Orthorhombic Ba6MgZn2In3 from first principles

This crystal was built from Ba2ZnIn (Fm-3m) by replacing 33.3% of the Zn by Hg in an ordered pattern, then replacing Hg by Mg.

r2SCAN: meta-GGA DFT, gave the structure
HSE06: hybrid DFT, relaxed for itself
PBEsol: plane-wave DFT, relaxed for itself
PET-OMat-S: machine-learned potential, relaxed for itself

Computing times, on virtual CPUs of a shared AMD EPYC server
Method | k-points | One run
r2SCAN | 6×6×6 | 1.8 min on 2 CPUs
PBEsol | 6×6×6 | 2.3 min on 1 CPU
r2SCAN+SOC | 6×6×6 | 78 s on 6 CPUs
HSE06 | 6×6×6 | 52 s on 16 CPUs
PET-OMat-S | n/a | under 1 s on 1 CPU
One run is the wall time to compute the 12-atom cell from scratch, at fixed geometry with those k-points, plus any analysis of its bands, orbitals and charges, which differs between methods.

HSE06 tends to make a metal's bands too wide and its moments too large, so a GGA is often nearer to measurement. The density of states is a broadened average over interpolated bands, and can be 20% or more from the value at the Fermi level itself.

Property | r2SCAN | HSE06 | PBEsol | PET-OMat-S
Formation energy (eV/atom) | −0.336 | −0.298 | −0.281 | −0.285
Volume per atom (Å³) | 37.54 | 38.03 | 35.15 | 37.98
Bulk modulus (GPa) | n/a | n/a | n/a | 22
Density of states within 0.4 eV of E_F (states/eV per atom) | 0.74 | 0.68 | 0.75 | n/a

It has no band gap in r2SCAN, and the states at the Fermi level are mainly In p. It has none in HSE06 either.

At 0 K, PET-OMat-S finds no imaginary vibration in a supercell of 48 atoms.

The crystal is orthorhombic (Immm). Its primitive cell in POSCAR format:
Ba6MgZn2In3
1.0
0 5.9396 0
8.5026 0 0
-4.2513 -2.9698 -8.9195
Mg Zn In Ba
1 2 3 6
Direct
0 0 0
0.3349 0.3349 0.6698
0.6651 0.6651 0.3302
0 0.5 0
0.3425 0.8425 0.6849
0.6575 0.1575 0.3151
0.5 0.2639 0
0.8286 0.5724 0.6572
0.1714 0.9152 0.3428
0.5 0.7361 0
0.8286 0.0848 0.6572
0.1714 0.4276 0.3428